MnTiF6 (Fm-3m)

The starting structure is a calculated one from the Alexandria database (agm002210760).

Our DFT code relaxed the cell in HSE06, with our DFT code's soft PAW datasets, plane waves to 420 eV, Gaussian smearing of 0.02 eV. That geometry also served for PBEsol+SOC (VASP). A copy was also relaxed with r2SCAN (our DFT code).

Computing times, on virtual CPUs of a shared AMD EPYC server
Method | k-points | One run
HSE06 (our DFT code) | 6×6×6 | 46 s on 6 CPUs
HSE06 (VASP) | 3×3×3 | not given
r2SCAN (our DFT code) | 6×6×6 | 35 s on 1 CPU
PBEsol+SOC (VASP) | 6×6×6 | not given
r2SCAN+rVV10 (our DFT code) | 6×6×6 | 17 s on 1 CPU
HISS (our DFT code) | 3×3×3 | 47 s on 1 CPU
PBEsol+DMFT (w2dynamics) | 8×8×8 | not given
One run is the wall time to compute the 8-atom cell from scratch, at fixed geometry with those k-points, plus any analysis of its bands, orbitals and charges, which differs between methods. Semilocal runs correct the energies, forces and stresses of HSE06 (VASP) and HISS (our DFT code) for a coarse k-mesh, and a single run's time leaves them out. DMFT's k-points and times are for primitive cells, which can have fewer atoms, and one run covers its bands and all the iterations of its loop.

The formation energy's elemental references include antiferromagnetic fcc Mn. Bulk MnTiF6 was computed with parallel spins. At its relaxed geometry under PBEsol, the lower of two antiparallel starts ends within 15 meV per magnetic atom, so the true order is left open.

data_MnTiF6
_symmetry_space_group_name_H-M 'Fm-3m'
_symmetry_Int_Tables_number 225
_cell_length_a 7.954
_cell_length_b 7.954
_cell_length_c 7.954
_cell_angle_alpha 90
_cell_angle_beta 90
_cell_angle_gamma 90
loop_
_atom_site_label
_atom_site_fract_x
_atom_site_fract_y
_atom_site_fract_z
F1 0 0 0.2656
Ti1 0 0 0.5
Mn1 0 0 0

Ti has 6 F at 1.86 Å; Mn has 6 F at 2.11 Å.

At 0 K, PBEsol in our DFT code finds it unstable, with imaginary vibration at the zone centre (down to 27i cm⁻¹).

Property | HSE06 | r2SCAN | PBEsol+SOC
Band gap (eV) | 3.98 | 1.73 | 1.46
Formation energy (eV/atom) | −3.385 | −3.420 | n/a
Spin moment per atom (μB) | 0.62 | 0.62 | 0.62
Volume per atom (Å³) | 15.72 | 15.54 | n/a

In HSE06 the conduction edge is mainly Ti d. Dynamical mean-field theory (PBEsol+DMFT in w2dynamics; U = 6.8 eV and J = 0.76 eV on Mn d; U = 4.6 eV and J = 0.57 eV on Ti d; a static U of 12 eV on F p) describes the paramagnet at 600 K. Such results depend on U and J, and a gap is typically 0.6 eV off. The paramagnet is an insulator, whose states are 81% Ti and Mn d just below the gap and 92% just above. It has a gap of about 4.8 eV and unscreened d moments of up to 4.9 μB.